Computed properties of BaCdMgTeO6 (F-43m)

BaCdMgTeO6 was built from BaSrMgTeO6 (F-43m) by replacing Sr by Cd.

Method
The geometry is from PBEsol (VASP, 520 eV cutoff) under symmetry constraints. Single-point runs followed with G0W0@PBEsol (VASP). Values from the machine-learned potential SevenNet-0 and r2SCAN (GPAW) follow a separate relaxation.

Computing times, on virtual CPUs of a shared server
Method | k-points | One run
PBEsol (VASP) | 5×5×5 | not given
r2SCAN (GPAW) | 5×5×5 | 8.6 min on 8 CPUs
HSE06@PBE (GPAW) | 3×3×3 | 96 s on 2 CPUs
G0W0@PBEsol (VASP) | 3×3×3 | not given
SevenNet-0 | n/a | under 1 s on 1 CPU
One run is the wall time to compute the 10-atom cell from scratch, at fixed geometry with those k-points, plus any analysis of its bands, orbitals and charges, which differs between methods.

A machine-learned potential finds that this structure, once disturbed, distorts and gains at least 63 meV per atom. The G0W0@PBEsol gap is rough, as its k-mesh is coarse. Spin-orbit coupling is left out of the properties listed below, though the crystal holds Te.

Structure
The crystal is cubic, F-43m (No. 216), with a = 7.949 Å. Its sites are O 24f (0, 0, 0.258); Mg 4a (0, 0, 0); Cd 4d (1/4, 1/4, 3/4); Te 4b (0, 0, 1/2); Ba 4c (1/4, 1/4, 1/4). Mg has 6 O at 2.05 Å; Te has 6 O at 1.93 Å.

Stability
At 0 K, PBEsol finds it unstable, with imaginary vibration at the zone centre (down to 269i cm⁻¹).

Properties
Band gap (eV): PBEsol gives 0.16, G0W0@PBEsol gives 1.25, r2SCAN gives 0.85
Formation energy (eV/atom): PBEsol gives −1.857, SevenNet-0 gives −1.792, r2SCAN gives −1.982
Volume per atom (Å³): PBEsol gives 12.56, SevenNet-0 gives 13.13, r2SCAN gives 12.58
Harmonic-mean electron mass (m_e): r2SCAN gives 0.260
Highest TO phonon at Γ (cm⁻¹): PBEsol gives 776, SevenNet-0 gives 739

The PBEsol gap is so narrow that the bands may be crossed or inverted. The hybrid HSE06@PBE in the program GPAW disagrees on the band gap, giving 1.85 eV.